Relaxed structures: Ba2UZnO6

One point defect at a time was put into Ba2UZnO6: U-on-Zn antisite; U vacancy; Zn-on-U antisite. The perfect cell has 40 atoms. In each cell the atoms and the lattice relaxed.

Ba2UZnO6 (Fm-3m), relaxed in PBEsol:
{"group": "Fm-3m", "cell": {"a": 8.347}, "sites": [["Ba", "8c", 0.25, 0.25, 0.25], ["O", "24e", 0, 0, 0.2519], ["U", "4b", 0, 0, 0.5], ["Zn", "4a", 0, 0, 0]]}

A neutral U vacancy in Ba2UZnO6 (Fm-3m), 40-atom cell, spin-polarized, relaxed in PBEsol:
{"group": "Pm-3m", "cell": {"a": 8.288}, "sites": [["Ba", "8g", 0.2706, 0.2706, 0.2706], ["O", "6e", 0, 0, 0.2555], ["O", "6f", 0.2242, 0.5, 0.5], ["O", "12h", 0, 0.2476, 0.5], ["U", "3d", 0, 0, 0.5], ["Zn", "1a", 0, 0, 0], ["Zn", "3c", 0, 0.5, 0.5]]}

A neutral Zn-on-U antisite in Ba2UZnO6 (Fm-3m), 40-atom cell, relaxed in PBEsol:
{"group": "Pm-3m", "cell": {"a": 8.248}, "sites": [["Ba", "8g", 0.2638, 0.2638, 0.2638], ["O", "6e", 0, 0, 0.2544], ["O", "6f", 0.2515, 0.5, 0.5], ["O", "12h", 0, 0.2508, 0.5], ["U", "3d", 0, 0, 0.5], ["Zn", "1a", 0, 0, 0], ["Zn", "1b", 0.5, 0.5, 0.5], ["Zn", "3c", 0, 0.5, 0.5]]}
